Relaxed structures: DyAlO3

In DyAlO3, a fraction x of the Dy atoms was replaced by Y. Every composition used one cell of 10 atoms with 2 of these sites, and the atoms and the lattice relaxed.

DyAlO3 (R-3c), spin-polarized, relaxed in PBEsol (VASP):
{"group": "R-3c", "cell": {"a": 5.259, "c": 12.62}, "sites": [["Al", "6b", 0, 0, 0], ["Dy", "6a", 0, 0, 0.25], ["O", "18e", 0, 0.4278, 0.25]]}
